Relaxed structures: Mg3ZnO4

One point defect at a time was put into Mg3ZnO4: Mg vacancy (site 1 of 2); Zn-on-Mg antisite (site 1 of 2); Zn vacancy. The perfect cell has 32 atoms. Its lattice was held, and the atoms relaxed.

A neutral Mg vacancy (site 1 of 2) in Mg3ZnO4 (C2/m), 32-atom cell, spin-polarized, relaxed in PBEsol (VASP):
31
Lattice="4.0498 -1.4957 5.093 4.9518 4.487 -0.0016 -5.8538 1.4957 5.0962" pbc="T T T"
Mg 2.227 2.95 1.283
O 0.803 1.589 1.931
Mg -0.394 -0.01 2.524
O -1.827 1.498 3.186
O 3.133 2.974 3.159
O 3.229 0.003 3.333
Mg 1.821 1.474 3.789
Mg 6.79 3.015 3.777
Mg 1.821 4.503 3.854
O -4.549 1.472 4.348
O 0.49 0.001 4.421
O 0.48 2.998 4.439
O 5.421 1.501 4.471
Zn -0.952 1.498 5.107
Zn 4.068 2.953 5.072
Zn -0.818 4.552 5.14
Zn 4.109 -0.043 5.161
O 2.651 1.499 5.745
O -2.156 3.117 5.681
O 2.786 4.379 5.683
O 7.621 2.997 5.751
Mg 1.313 0.002 6.358
Mg 1.298 3.044 6.357
O -0.015 1.482 7.013
O 4.96 2.997 7.009
O -0.076 4.395 7.062
Mg -1.394 2.951 7.626
Mg 3.555 4.501 7.591
Mg 3.566 1.531 7.655
O 2.219 3 8.246
Mg 0.909 1.474 8.961

A neutral Zn-on-Mg antisite (site 1 of 2) in Mg3ZnO4 (C2/m), 32-atom cell, relaxed in PBEsol (VASP):
32
Lattice="4.0498 -1.4957 5.093 4.9518 4.487 -0.0016 -5.8538 1.4957 5.0962" pbc="T T T"
Mg 2.231 2.988 1.268
O 0.887 1.516 1.942
Mg 4.503 4.485 2.546
O 3.157 -0.001 3.186
O -1.808 1.497 3.165
O 3.145 2.986 3.159
Mg 1.821 1.496 3.828
Mg 6.776 2.992 3.824
Mg 1.823 4.489 3.83
O 0.487 -0.001 4.438
O -4.481 1.495 4.424
O 5.437 1.491 4.444
O 0.483 2.997 4.442
Zn 4.051 0.001 5.11
Zn -0.898 1.496 5.09
Zn 4.062 2.977 5.086
Zn -0.895 4.499 5.089
O 2.662 1.497 5.748
O -2.269 3.006 5.738
O 7.62 2.992 5.747
O 2.685 4.47 5.734
Mg 1.325 0 6.36
Zn -3.629 1.495 6.367
Mg 1.323 2.995 6.358
O -0.001 1.494 7.024
O 4.956 2.992 7.024
O -0.013 4.469 7.035
Mg -1.359 0.002 7.626
Mg 3.59 1.508 7.645
Mg -1.361 2.979 7.642
O 2.239 2.996 8.25
Mg 0.917 1.493 8.926
